Tetragonal NaAcPH from first principles

This crystal was modelled from LiAcPH (P4/nmm) by replacing Li by Na.

How was it computed?
We optimised the atoms and lattice with plane-wave HSE06 in our DFT code, keeping the symmetry. We then ran r2SCAN+SOC (our DFT code) on the result. For comparison we relaxed it with r2SCAN (our DFT code) and the machine-learned potential SevenNet-0.

Computing times, on virtual CPUs of a shared Intel Xeon server
Method | k-points | One run
HSE06 (our DFT code) | 9×9×5 | 2.2 min on 12 CPUs
r2SCAN (our DFT code) | 9×9×5 | 3.6 min on 1 CPU
r2SCAN+SOC (our DFT code) | 9×9×5 | 3.8 min on 2 CPUs
mBEEF (VASP) | 9×9×5 | not given
SevenNet-0 | n/a | under 1 s on 1 CPU
One run is the wall time to compute the 8-atom cell from scratch, at fixed geometry with those k-points, plus any analysis of its bands, orbitals and charges, which differs between methods.

The formation energy's elemental references include orthorhombic P.

Where are the atoms?
The crystal is tetragonal (P4/nmm). Its primitive cell in extended XYZ format, in Å:
8
Lattice="4.2222 0 0 0 4.2222 0 0 0 9.3129" pbc="T T T"
H 0 0 4.656
H 2.111 2.111 4.656
Na 0 0 0
Na 2.111 2.111 0
P 2.111 0 7.287
P 0 2.111 2.026
Ac 2.111 0 3.195
Ac 0 2.111 6.118

Ac has 4 H at 2.57 and 4 P at 3.21 Å.

What does the calculation predict?
Property | Method and value
Band gap (eV) | HSE06 gives 1.75, r2SCAN gives 1.50, r2SCAN+SOC gives 1.43
Formation energy (eV/atom) | HSE06 gives −0.898, r2SCAN gives −0.953, SevenNet-0 gives −0.760
Volume per atom (Å³) | HSE06 gives 20.75, r2SCAN gives 20.95, SevenNet-0 gives 21.08
Bulk modulus (GPa) | SevenNet-0 gives 55
Harmonic-mean electron mass (m_e) | r2SCAN gives 0.376
Harmonic-mean hole mass (m_e) | r2SCAN gives 0.62
Shear modulus (GPa) | SevenNet-0 gives 23

In HSE06 the gap is direct. PBEsol in our DFT code disagrees on the band gap, giving 0.88 eV.

What is known of its stability?
At 0 K, PBEsol in our DFT code finds no imaginary vibration at the zone centre.